Relaxed structures: GaS

In GaS, one Ga atom in 16 was replaced by Na, Hf or Ta. All runs used one cell of 32 atoms, in which the atoms and the lattice relaxed.

Na substituting for Ga in GaS (P63/mmc), 1 in 16, relaxed in r2SCAN+D3(BJ):
{"group": "P3m1", "cell": {"a": 7.232, "c": 15.301}, "sites": [["Ga", "1a", 0, 0, 0.4142], ["Ga", "1a", 0, 0, 0.6736], ["Ga", "1a", 0, 0, 0.8324], ["Ga", "3d", 0.0014, 0.5007, 0.67], ["Ga", "3d", 0.0137, 0.5069, 0.153], ["Ga", "3d", 0.5, 0.0001, 0.8295], ["Ga", "3d", 0.5078, 0.0156, 0.3147], ["Na", "1a", 0, 0, 0.2117], ["S", "1b", "1/3", "2/3", 0.6005], ["S", "1b", "1/3", "2/3", 0.8969], ["S", "1c", "2/3", "1/3", 0.0978], ["S", "1c", "2/3", "1/3", 0.3946], ["S", "3d", 0.1613, 0.3226, 0.1], ["S", "3d", 0.1737, 0.3475, 0.3932], ["S", "3d", 0.3308, 0.1654, 0.6012], ["S", "3d", 0.3348, 0.1674, 0.8979]]}

Na substituting for Ga in GaS (P63/mmc), 1 in 16, relaxed in rVV10:
{"group": "P3m1", "cell": {"a": 7.38, "c": 15.31}, "sites": [["Ga", "1a", 0, 0, 0.4153], ["Ga", "1a", 0, 0, 0.6731], ["Ga", "1a", 0, 0, 0.8347], ["Ga", "3d", 0.0003, 0.5002, 0.8315], ["Ga", "3d", 0.0018, 0.5009, 0.6692], ["Ga", "3d", 0.0135, 0.5068, 0.1504], ["Ga", "3d", 0.508, 0.0161, 0.3151], ["Na", "1a", 0, 0, 0.2091], ["S", "1b", "1/3", "2/3", 0.5984], ["S", "1b", "1/3", "2/3", 0.9004], ["S", "1c", "2/3", "1/3", 0.0938], ["S", "1c", "2/3", "1/3", 0.3966], ["S", "3d", 0.161, 0.322, 0.0973], ["S", "3d", 0.1739, 0.3478, 0.3951], ["S", "3d", 0.331, 0.1655, 0.5996], ["S", "3d", 0.3348, 0.1674, 0.9012]]}

Na substituting for Ga in GaS (P63/mmc), 1 in 16, relaxed in r2SCAN+D3(BJ)-ATM:
{"group": "P3m1", "cell": {"a": 7.239, "c": 15.394}, "sites": [["Ga", "1a", 0, 0, 0.4125], ["Ga", "1a", 0, 0, 0.6737], ["Ga", "1a", 0, 0, 0.8318], ["Ga", "3d", 0.0013, 0.5006, 0.6705], ["Ga", "3d", 0.0138, 0.5069, 0.1536], ["Ga", "3d", 0.5, 0.0001, 0.829], ["Ga", "3d", 0.5077, 0.0154, 0.3145], ["Na", "1a", 0, 0, 0.2111], ["S", "1b", "1/3", "2/3", 0.6015], ["S", "1b", "1/3", "2/3", 0.896], ["S", "1c", "2/3", "1/3", 0.0989], ["S", "1c", "2/3", "1/3", 0.3938], ["S", "3d", 0.1616, 0.3231, 0.1007], ["S", "3d", 0.1738, 0.3475, 0.3928], ["S", "3d", 0.3309, 0.1655, 0.602], ["S", "3d", 0.3347, 0.1674, 0.897]]}

Hf substituting for Ga in GaS (P63/mmc), 1 in 16, spin-polarized, relaxed in r2SCAN+D3(BJ):
{"group": "P3m1", "cell": {"a": 7.202, "c": 15.587}, "sites": [["Ga", "1a", 0, 0, 0.3243], ["Ga", "1a", 0, 0, 0.6703], ["Ga", "1a", 0, 0, 0.8268], ["Ga", "3d", 0.0063, 0.5032, 0.335], ["Ga", "3d", 0.5002, 0.0004, 0.8269], ["Ga", "3d", 0.5002, 0.0004, 0.6707], ["Ga", "3d", 0.5008, 0.0016, 0.1783], ["Hf", "1a", 0, 0, 0.1502], ["S", "1b", "1/3", "2/3", 0.6034], ["S", "1b", "1/3", "2/3", 0.8942], ["S", "1c", "2/3", "1/3", 0.1087], ["S", "1c", "2/3", "1/3", 0.3972], ["S", "3d", 0.1656, 0.3313, 0.4017], ["S", "3d", 0.1791, 0.3582, 0.0976], ["S", "3d", 0.3332, 0.1666, 0.8953], ["S", "3d", 0.3335, 0.1667, 0.6028]]}

Hf substituting for Ga in GaS (P63/mmc), 1 in 16, spin-polarized, relaxed in rVV10:
{"group": "P3m1", "cell": {"a": 7.362, "c": 15.489}, "sites": [["Ga", "1a", 0, 0, 0.3241], ["Ga", "1a", 0, 0, 0.6681], ["Ga", "1a", 0, 0, 0.8284], ["Ga", "3d", 0.0049, 0.5024, 0.3383], ["Ga", "3d", 0.5002, 0.0004, 0.6684], ["Ga", "3d", 0.5002, 0.0004, 0.8285], ["Ga", "3d", 0.5023, 0.0046, 0.1772], ["Hf", "1a", 0, 0, 0.1456], ["S", "1b", "1/3", "2/3", 0.5997], ["S", "1b", "1/3", "2/3", 0.897], ["S", "1c", "2/3", "1/3", 0.1045], ["S", "1c", "2/3", "1/3", 0.4031], ["S", "3d", 0.1651, 0.3301, 0.4048], ["S", "3d", 0.1782, 0.3563, 0.0953], ["S", "3d", 0.3333, 0.1666, 0.8984], ["S", "3d", 0.3334, 0.1667, 0.5991]]}

Hf substituting for Ga in GaS (P63/mmc), 1 in 16, spin-polarized, relaxed in r2SCAN+D3(BJ)-ATM:
{"group": "P3m1", "cell": {"a": 7.209, "c": 15.687}, "sites": [["Ga", "1a", 0, 0, 0.3238], ["Ga", "1a", 0, 0, 0.6708], ["Ga", "1a", 0, 0, 0.8264], ["Ga", "3d", 0.0064, 0.5032, 0.3345], ["Ga", "3d", 0.5002, 0.0003, 0.8265], ["Ga", "3d", 0.5002, 0.0004, 0.6712], ["Ga", "3d", 0.5007, 0.0013, 0.1787], ["Hf", "1a", 0, 0, 0.1506], ["S", "1b", "1/3", "2/3", 0.6044], ["S", "1b", "1/3", "2/3", 0.8934], ["S", "1c", "2/3", "1/3", 0.1097], ["S", "1c", "2/3", "1/3", 0.3963], ["S", "3d", 0.1657, 0.3313, 0.4007], ["S", "3d", 0.1791, 0.3582, 0.0985], ["S", "3d", 0.3332, 0.1666, 0.8944], ["S", "3d", 0.3335, 0.1667, 0.6038]]}

Ta substituting for Ga in GaS (P63/mmc), 1 in 16, spin-polarized, relaxed in r2SCAN+D3(BJ):
{"group": "P3m1", "cell": {"a": 7.194, "c": 15.524}, "sites": [["Ga", "1a", 0, 0, 0.3196], ["Ga", "1a", 0, 0, 0.6708], ["Ga", "1a", 0, 0, 0.8279], ["Ga", "3d", 0.0015, 0.5007, 0.1776], ["Ga", "3d", 0.0069, 0.5034, 0.3346], ["Ga", "3d", 0.5001, 0.0003, 0.828], ["Ga", "3d", 0.5002, 0.0004, 0.6711], ["S", "1b", "1/3", "2/3", 0.6033], ["S", "1b", "1/3", "2/3", 0.8957], ["S", "1c", "2/3", "1/3", 0.109], ["S", "1c", "2/3", "1/3", 0.3968], ["S", "3d", 0.1642, 0.3284, 0.4003], ["S", "3d", 0.1767, 0.3533, 0.0979], ["S", "3d", 0.3333, 0.1666, 0.8967], ["S", "3d", 0.3335, 0.1667, 0.6029], ["Ta", "1a", 0, 0, 0.15]]}

Ta substituting for Ga in GaS (P63/mmc), 1 in 16, spin-polarized, relaxed in rVV10 (doubtful):
{"group": "P3m1", "cell": {"a": 7.335, "c": 15.488}, "sites": [["Ga", "1a", 0, 0, 0.32], ["Ga", "1a", 0, 0, 0.6684], ["Ga", "1a", 0, 0, 0.8286], ["Ga", "3d", 0.0044, 0.5022, 0.338], ["Ga", "3d", 0.5, 0, 0.6686], ["Ga", "3d", 0.5, 0, 0.8286], ["Ga", "3d", 0.5017, 0.0035, 0.1776], ["S", "1b", "1/3", "2/3", 0.5991], ["S", "1b", "1/3", "2/3", 0.8983], ["S", "1c", "2/3", "1/3", 0.1053], ["S", "1c", "2/3", "1/3", 0.404], ["S", "3d", 0.1636, 0.3273, 0.4035], ["S", "3d", 0.1721, 0.3442, 0.0956], ["S", "3d", 0.3334, 0.1667, 0.5991], ["S", "3d", 0.3336, 0.1668, 0.8987], ["Ta", "1a", 0, 0, 0.147]]}

Ta substituting for Ga in GaS (P63/mmc), 1 in 16, spin-polarized, relaxed in r2SCAN+D3(BJ)-ATM:
{"group": "P3m1", "cell": {"a": 7.199, "c": 15.628}, "sites": [["Ga", "1a", 0, 0, 0.3195], ["Ga", "1a", 0, 0, 0.6712], ["Ga", "1a", 0, 0, 0.8273], ["Ga", "3d", 0.0014, 0.5007, 0.178], ["Ga", "3d", 0.0068, 0.5034, 0.3341], ["Ga", "3d", 0.5001, 0.0002, 0.8274], ["Ga", "3d", 0.5001, 0.0003, 0.6715], ["S", "1b", "1/3", "2/3", 0.6041], ["S", "1b", "1/3", "2/3", 0.8948], ["S", "1c", "2/3", "1/3", 0.1099], ["S", "1c", "2/3", "1/3", 0.396], ["S", "3d", 0.1643, 0.3285, 0.3994], ["S", "3d", 0.1765, 0.353, 0.0989], ["S", "3d", 0.3333, 0.1666, 0.8956], ["S", "3d", 0.3335, 0.1667, 0.6038], ["Ta", "1a", 0, 0, 0.1509]]}
